Relaxed structures: Si3CGe2

In Si3CGe2, every Si atom was replaced by Sn or Pb. Each began in the structure of Si3CGe2, and the atoms and the lattice relaxed within its symmetry.

Si3CGe2 (P-4m2), relaxed in r2SCAN (VASP):
{"group": "P-4m2", "cell": {"a": 3.618, "c": 15.639}, "sites": [["C", "2f", 0.5, 0.5, 0.1566], ["Ge", "1a", 0, 0, 0], ["Ge", "1c", 0.5, 0.5, 0.5], ["Ge", "2e", 0, 0, 0.3136], ["Si", "2g", 0, 0.5, 0.2195], ["Si", "2g", 0, 0.5, 0.5936], ["Si", "2g", 0, 0.5, 0.9068]]}

Si3CGe2 (P-4m2), relaxed in PBEsol (VASP):
{"group": "P-4m2", "cell": {"a": 3.605, "c": 15.636}, "sites": [["C", "2f", 0.5, 0.5, 0.1558], ["Ge", "1a", 0, 0, 0], ["Ge", "1c", 0.5, 0.5, 0.5], ["Ge", "2e", 0, 0, 0.3124], ["Si", "2g", 0, 0.5, 0.217], ["Si", "2g", 0, 0.5, 0.5944], ["Si", "2g", 0, 0.5, 0.9064]]}

Sn3CGe2 (P-4m2), relaxed in PBEsol (VASP):
{"group": "P-4m2", "cell": {"a": 4.049, "c": 17.451}, "sites": [["C", "2f", 0.5, 0.5, 0.1569], ["Ge", "1a", 0, 0, 0], ["Ge", "1c", 0.5, 0.5, 0.5], ["Ge", "2e", 0, 0, 0.3149], ["Sn", "2g", 0, 0.5, 0.2209], ["Sn", "2g", 0, 0.5, 0.5934], ["Sn", "2g", 0, 0.5, 0.9083]]}

Pb3CGe2 (P-4m2), relaxed in PBEsol (VASP):
{"group": "P-4m2", "cell": {"a": 4.194, "c": 18.304}, "sites": [["C", "2f", 0.5, 0.5, 0.1575], ["Ge", "1a", 0, 0, 0], ["Ge", "1c", 0.5, 0.5, 0.5], ["Ge", "2e", 0, 0, 0.3161], ["Pb", "2g", 0, 0.5, 0.2218], ["Pb", "2g", 0, 0.5, 0.5932], ["Pb", "2g", 0, 0.5, 0.9084]]}
